Relaxed structures: GaAl4P5

One point defect at a time was put into GaAl4P5: P-on-Al antisite (site 2 of 4); P vacancy (site 2 of 5); Cu interstitial. The perfect cell has 30 atoms. Its lattice was held, and the atoms relaxed.

A neutral P-on-Al antisite (site 2 of 4) in GaAl4P5 (Cm), 30-atom cell, relaxed in PBE (VASP):
30
Lattice="5.8408 -3.3722 0 5.8408 3.3722 0 -1.9469 1.1241 15.89" pbc="T T T"
Al 0 0 0
Al 3.894 0.001 0.001
Al 7.787 -0.001 0.001
P 0 0 2.382
P 3.896 -0.001 2.383
P 7.79 -0.002 2.383
Al 1.946 -1.123 3.174
Al 5.842 -1.125 3.179
Al 3.895 2.248 3.179
P 1.94 -1.12 5.557
P 5.835 -1.118 5.565
P 3.886 2.25 5.565
Al 3.887 -2.244 6.348
Al 1.938 1.124 6.357
Al 5.836 1.131 6.357
P 3.843 -2.219 8.722
P 1.979 1.144 8.739
P 5.839 1.087 8.739
P -0.004 0.002 9.524
Al 3.891 0.001 9.537
Al 7.786 0.003 9.537
P 0.016 -0.009 11.929
P 3.903 -0.006 11.911
P 7.797 -0.004 11.911
Ga 1.967 -1.136 12.72
Ga 5.851 -1.12 12.713
Ga 3.896 2.238 12.713
P 1.946 -1.124 15.107
P 5.84 -1.126 15.099
P 3.895 2.25 15.099

A neutral P vacancy (site 2 of 5) in GaAl4P5 (Cm), 30-atom cell, spin-polarized, relaxed in PBE (VASP):
29
Lattice="5.8408 -3.3722 0 5.8408 3.3722 0 -1.9469 1.1241 15.89" pbc="T T T"
P -0.017 0.01 2.358
P 3.893 0.002 2.363
P 7.785 0 2.363
Al 1.949 -1.125 3.172
Al 5.838 -1.123 3.185
Al 3.891 2.25 3.185
P 2.008 -1.159 5.586
P 5.875 -1.134 5.592
P 3.92 2.223 5.592
Al 3.966 -2.29 6.446
Al 1.969 1.084 6.391
Al 5.887 1.125 6.391
P 2.014 1.047 8.788
P 5.941 1.104 8.788
P 4.052 -2.339 8.88
Al 7.873 -0.069 9.546
Al 3.997 -0.04 9.546
Al 0.173 -0.1 9.819
P 7.719 0 11.902
P 3.859 0.059 11.902
Ga 1.627 -0.939 12.373
Ga 5.751 -1.124 12.709
Ga 3.849 2.326 12.709
P 1.85 -1.068 14.903
P 5.784 -1.112 15.092
P 3.854 2.291 15.092
Al 3.789 -2.188 15.828
Al 1.896 1.117 15.844
Al 5.822 1.172 15.844

A neutral Cu interstitial in GaAl4P5 (Cm), 30-atom cell, spin-polarized, relaxed in PBE (VASP):
31
Lattice="5.8408 -3.3722 0 5.8408 3.3722 0 -1.9469 1.1241 15.89" pbc="T T T"
Cu 1.925 1.1 1.569
P 3.905 -0.043 2.346
P 7.762 0.02 2.335
P 5.778 3.329 2.335
Al 5.852 -1.167 3.165
Al 1.919 -1.106 3.171
Al 3.833 2.208 3.171
P 5.83 -1.155 5.526
P 3.869 2.22 5.532
P 7.768 2.229 5.532
Al 1.928 1.098 6.317
Al 5.819 1.095 6.306
Al 9.717 1.102 6.306
P 1.917 1.105 8.698
P 5.815 1.1 8.685
P 9.711 1.104 8.685
Al 3.866 -0.021 9.466
Al 7.764 -0.018 9.47
Al 5.813 3.346 9.47
P 3.86 -0.017 11.848
P 7.774 -0.015 11.848
P 5.815 3.337 11.848
Ga 5.817 -1.147 12.587
Ga 3.868 2.225 12.654
Ga 7.762 2.227 12.654
P 5.824 -1.151 15.026
P 3.873 2.222 15.044
P 7.768 2.224 15.044
Al 1.947 1.087 15.828
Al 5.82 1.119 15.82
Al 3.856 4.462 15.82
